Relaxed structures: WMo3Te8

Hydrostatic pressure was applied to WMo3Te8. The atoms and the lattice relaxed at each pressure.

WMo3Te8 (Pm), at 2 GPa, relaxed in PBE+D3(BJ) (GPAW):
{"group": "Pm", "cell": {"a": 6.277, "b": 3.444, "c": 12.999, "beta": 94.84}, "sites": [["Mo", "1a", 0.1841, 0, 0.0088], ["Mo", "1a", 0.6788, 0, 0.4932], ["Mo", "1b", 0.8173, 0.5, 0.9914], ["Te", "1a", 0.0496, 0, 0.3903], ["Te", "1a", 0.4458, 0, 0.659], ["Te", "1a", 0.5926, 0, 0.1087], ["Te", "1a", 0.9027, 0, 0.8414], ["Te", "1b", 0.0989, 0.5, 0.1587], ["Te", "1b", 0.4088, 0.5, 0.8916], ["Te", "1b", 0.5526, 0.5, 0.3409], ["Te", "1b", 0.9487, 0.5, 0.6095], ["W", "1b", 0.3201, 0.5, 0.5064]]}

WMo3Te8 (Pm), at 4 GPa, relaxed in PBE+D3(BJ) (GPAW):
{"group": "Pm", "cell": {"a": 6.246, "b": 3.421, "c": 12.811, "beta": 95.23}, "sites": [["Mo", "1a", 0.1847, 0, 0.009], ["Mo", "1a", 0.6791, 0, 0.4934], ["Mo", "1b", 0.8168, 0.5, 0.991], ["Te", "1a", 0.0471, 0, 0.3888], ["Te", "1a", 0.4476, 0, 0.6614], ["Te", "1a", 0.5943, 0, 0.1101], ["Te", "1a", 0.9018, 0, 0.839], ["Te", "1b", 0.0999, 0.5, 0.1609], ["Te", "1b", 0.4073, 0.5, 0.8901], ["Te", "1b", 0.5509, 0.5, 0.3388], ["Te", "1b", 0.9508, 0.5, 0.6111], ["W", "1b", 0.3197, 0.5, 0.5064]]}

WMo3Te8 (Pm), at 8 GPa, relaxed in PBE+D3(BJ) (GPAW):
{"group": "Pm", "cell": {"a": 6.183, "b": 3.38, "c": 12.557, "beta": 95.83}, "sites": [["Mo", "1a", 0.1858, 0, 0.0094], ["Mo", "1a", 0.6796, 0, 0.4938], ["Mo", "1b", 0.8159, 0.5, 0.9905], ["Te", "1a", 0.043, 0, 0.3864], ["Te", "1a", 0.4502, 0, 0.6645], ["Te", "1a", 0.5972, 0, 0.1123], ["Te", "1a", 0.9004, 0, 0.8358], ["Te", "1b", 0.1016, 0.5, 0.164], ["Te", "1b", 0.4046, 0.5, 0.8879], ["Te", "1b", 0.5487, 0.5, 0.3358], ["Te", "1b", 0.9543, 0.5, 0.6135], ["W", "1b", 0.3189, 0.5, 0.5062]]}
